Trigonal MgB2GeO6 from first principles

The starting structure is a calculated one, made by putting other elements into a structure from the Materials Project or the Crystallography Open Database and relaxing it with the learned potential PET-OMat.

The geometry is from r2SCAN (our DFT code, 500 eV cutoff) under symmetry constraints. Single-point runs followed with the hybrid HSE06 (our DFT code) and the hybrid HISS+SOC (our DFT code). Values from PBEsol (our DFT code) follow a separate relaxation.

Computing times, on virtual CPUs of a shared AMD EPYC server
Method | k-points | One run
r2SCAN (our DFT code) | 7×7×7 | 43 s on 1 CPU
PBEsol (our DFT code) | 7×7×7 | 23 s on 1 CPU
r2SCAN+rVV10 (our DFT code) | 7×7×7 | 24 s on 1 CPU
TASK (GPAW) | 7×7×7 | not given
HSE06 (our DFT code) | 4×4×4 | 46 s on 1 CPU
HISS+SOC (our DFT code) | 4×4×4 | 3 min on 2 CPUs
HSE06+BSE (VASP) | 7×7×7 | not given
One run is the wall time to compute the 10-atom cell from scratch, at fixed geometry with those k-points, plus any analysis of its bands, orbitals and charges, which differs between methods. The time of a method with +BSE in its name includes its semilocal bands and screening, but not the run whose gap it borrows.

HISS is a doubly range-separated hybrid on PBE, with exact exchange only at middle range.

The crystal is trigonal (R-3). Its primitive cell in extended XYZ format, in Å:
10
Lattice="-4.2037 2.6692 2.2866 -1.2703 5.3302 0 -4.2037 2.6692 -2.2866" pbc="T T T"
B -7.337 8.088 0
B -2.341 2.58 0
O -3.961 4.626 -1.525
O -5.717 6.043 1.525
O -3.176 5.337 0.913
O -6.502 5.331 -0.913
O -5.132 3.563 0.612
O -4.545 7.106 -0.612
Mg 0 0 0
Ge -4.839 5.334 0

Mg has 6 O at 2.11 Å; Ge has 6 O at 1.90 Å; B has 3 O at 1.38 Å.

Band gap (eV): r2SCAN gives 5.39, HSE06 gives 6.60, PBEsol gives 4.50, HISS+SOC gives 7.64
Formation energy (eV/atom): r2SCAN gives −2.481, PBEsol gives −2.354
Volume per atom (Å³): r2SCAN gives 8.70, PBEsol gives 8.75
Mean static permittivity: r2SCAN gives 8.2, PBEsol gives 8.8
Bulk modulus (GPa): PBEsol gives 158
Harmonic-mean electron mass (m_e): r2SCAN gives 1.050, PBEsol gives 1.065
Harmonic-mean hole mass (m_e): r2SCAN gives 1.45, PBEsol gives 1.41

In r2SCAN the gap is indirect; the valence edge is mainly O p; the conduction edge is mainly Ge s and B p. Excitons were added by the Bethe-Salpeter equation (HSE06+BSE, in VASP), on PBEsol bands moved rigidly to the gap of HSE06. In tests, such excitons' binding energies lay up to 35% above those of published calculations. The ions are held still. In a polar crystal their screening weakens the real binding, at times severalfold if it is well under 1 eV. The equation's k-mesh and limited bands can put its refractive index 5% off, or 10% near the absorption edge. HSE06's gap is often 1 to 3 eV too narrow in a wide-gap crystal, and about 1 eV in a thin film, which puts the excitons too low by as much, and an index up to 15% too high. In HSE06+BSE, the lowest direct exciton's binding energy is 0.84 eV, the lowest bright exciton's energy is 5.93 eV and the mean refractive index at 589 nm is 1.84. The binding energy counts from the smallest direct gap, and that exciton is bright.

At 0 K, r2SCAN finds no imaginary vibration at the zone centre.